Relaxed structures: PdAlTe4

In PdAlTe4, a fraction x of the Al atoms was replaced by Ga. Every composition used one cell of 12 atoms with 2 of these sites, and the atoms and the lattice relaxed.

PdAlTe4 (P-1), relaxed in PBEsol (our DFT code):
{"group": "P-1", "cell": {"a": 4.054, "b": 6.637, "c": 6.733, "alpha": 62.35, "beta": 72.58, "gamma": 72.27}, "sites": [["Al", "1h", 0.5, 0.5, 0.5], ["Pd", "1a", 0, 0, 0], ["Te", "2i", 0.1355, 0.187, 0.5436], ["Te", "2i", 0.3637, 0.2982, 0.9718]]}

Pd2AlGaTe8 (P-1), relaxed in SG4 (VASP):
{"group": "P-1", "cell": {"a": 6.587, "b": 6.626, "c": 8.024, "alpha": 107.88, "beta": 106.83, "gamma": 105.24}, "sites": [["Al", "1b", 0, 0, 0.5], ["Ga", "1e", 0.5, 0.5, 0], ["Pd", "1a", 0, 0, 0], ["Pd", "1h", 0.5, 0.5, 0.5], ["Te", "2i", 0.0229, 0.2955, 0.8379], ["Te", "2i", 0.0325, 0.3089, 0.3336], ["Te", "2i", 0.4664, 0.1893, 0.1699], ["Te", "2i", 0.4772, 0.1973, 0.6583]]}

Pd2AlGaTe8 (P-1), relaxed in r2SCAN (our DFT code) (doubtful: this method may have relaxed the cell to another structure than the given one):
{"group": "P-1", "cell": {"a": 6.731, "b": 6.952, "c": 8.069, "alpha": 106.86, "beta": 106.72, "gamma": 107.24}, "sites": [["Al", "1b", 0, 0, 0.5], ["Ga", "1e", 0.5, 0.5, 0], ["Pd", "1a", 0, 0, 0], ["Pd", "1h", 0.5, 0.5, 0.5], ["Te", "2i", 0.0232, 0.2854, 0.8335], ["Te", "2i", 0.0309, 0.2925, 0.3278], ["Te", "2i", 0.4679, 0.2057, 0.1762], ["Te", "2i", 0.4776, 0.207, 0.6625]]}

PdGaTe4 (P-1), relaxed in PBEsol (our DFT code):
{"group": "P-1", "cell": {"a": 4.078, "b": 6.596, "c": 6.622, "alpha": 63.75, "beta": 72.28, "gamma": 72.25}, "sites": [["Ga", "1h", 0.5, 0.5, 0.5], ["Pd", "1a", 0, 0, 0], ["Te", "2i", 0.1397, 0.1812, 0.5394], ["Te", "2i", 0.3636, 0.2947, 0.9814]]}

PdGaTe4 (P-1), relaxed in r2SCAN (our DFT code) (doubtful: this method may have relaxed the cell to another structure than the given one):
{"group": "P-1", "cell": {"a": 4.111, "b": 6.72, "c": 6.766, "alpha": 62.67, "beta": 73.28, "gamma": 72.97}, "sites": [["Ga", "1h", 0.5, 0.5, 0.5], ["Pd", "1a", 0, 0, 0], ["Te", "2i", 0.1307, 0.1849, 0.5415], ["Te", "2i", 0.379, 0.2921, 0.9745]]}
